HfTa2TiSi4 (Pmmm)

The starting structure is that of TiSi (Pmm2), with 1/2 of the Ti replaced by Ta and 1/4 of the Ti replaced by Hf in one ordered arrangement.

Method
We optimised the atoms and lattice with plane-wave PBEsol in VASP, keeping the symmetry. For comparison we relaxed it with the machine-learned potential PET-OMat-S.

Computing times, on virtual CPUs of a shared server
Method | k-points | One run
PBEsol (VASP) | 10×5×8 | 3.6 min on 2 CPUs
PET-OMat-S | n/a | under 1 s on 1 CPU
One run is the wall time to compute the 8-atom cell from scratch, at fixed geometry with those k-points, plus any analysis of its bands, orbitals and charges, which differs between methods.

A machine-learned potential finds that this structure, once disturbed, distorts and gains at least 7 meV per atom. The density of states is a broadened average over interpolated bands, and can be 20% or more from the value at the Fermi level itself. The k-mesh alone can make changes of about 3% in the density of states, so its trend here is hardly resolved.

Structure
The crystal is orthorhombic (Pmmm). Its primitive cell in extended XYZ format, in Å:
8
Lattice="3.6115 0 0 0 7.5322 0 0 0 4.5556" pbc="T T T"
Si 0 5.627 2.509
Si 0 1.905 2.509
Si 1.806 1.967 0.231
Si 1.806 5.565 0.231
Ti 0 3.766 0.231
Hf 0 0 0.231
Ta 1.806 3.766 2.509
Ta 1.806 0 2.509

Stability
At 0 K, PET-OMat-S finds it unstable, with imaginary vibration at the zone centre (down to 38i cm⁻¹).

Properties
Property | PBEsol | PET-OMat-S
Formation energy (eV/atom) | −0.431 | −0.349
Volume per atom (Å³) | 15.49 | 16.02
Bulk modulus (GPa) | n/a | 152
Density of states at E_F (states/eV per atom) | 0.48 | n/a

It has no band gap in PBEsol, and the states at the Fermi level are mainly Ta d and Ti d.